Relaxed structures: Ti8CN3

Biaxial strain was applied to Ti8CN3 in the (001) plane. Positive strain is tensile. Indices refer to the conventional cell of the ordered crystal (C222). On the tetragonal axes of the simpler crystal in which C and N aren't told apart, (001) is of the type {110}. The atoms and the rest of the lattice relaxed, so that the only stress is the imposed one.

Ti8CN3 (C222), +1% biaxial strain in the (001) plane, relaxed in PBEsol (VASP):
{"group": "C222", "cell": {"a": 5.901, "b": 8.884, "c": 5.799}, "sites": [["C", "2a", 0, 0, 0], ["N", "2c", 0, 0.5, 0.5], ["N", "4k", 0.25, 0.25, 0.7496], ["Ti", "4g", 0, 0.2328, 0], ["Ti", "4h", 0, 0.2693, 0.5], ["Ti", "8l", 0.2496, 0.4806, 0.7488]]}

Ti8CN3 (C222), +2% biaxial strain in the (001) plane, relaxed in PBEsol (VASP):
{"group": "C222", "cell": {"a": 5.959, "b": 8.972, "c": 5.756}, "sites": [["C", "2a", 0, 0, 0], ["N", "2c", 0, 0.5, 0.5], ["N", "4k", 0.25, 0.25, 0.7496], ["Ti", "4g", 0, 0.2316, 0], ["Ti", "4h", 0, 0.2704, 0.5], ["Ti", "8l", 0.2494, 0.4794, 0.7489]]}

Ti8CN3 (C222), +3% biaxial strain in the (001) plane, relaxed in PBEsol (VASP):
{"group": "C222", "cell": {"a": 6.018, "b": 9.06, "c": 5.715}, "sites": [["C", "2a", 0, 0, 0], ["N", "2c", 0, 0.5, 0.5], ["N", "4k", 0.25, 0.25, 0.7496], ["Ti", "4g", 0, 0.2304, 0], ["Ti", "4h", 0, 0.2715, 0.5], ["Ti", "8l", 0.2492, 0.4783, 0.749]]}

Ti8CN3 (C222), +3% biaxial strain in the (001) plane, other dimensions held, relaxed in PBEsol (VASP):
{"group": "C222", "cell": {"a": 6.018, "b": 9.06, "c": 5.845}, "sites": [["C", "2a", 0, 0, 0], ["N", "2c", 0, 0.5, 0.5], ["N", "4k", 0.25, 0.25, 0.7495], ["Ti", "4g", 0, 0.2304, 0], ["Ti", "4h", 0, 0.2719, 0.5], ["Ti", "8l", 0.2495, 0.478, 0.749]]}
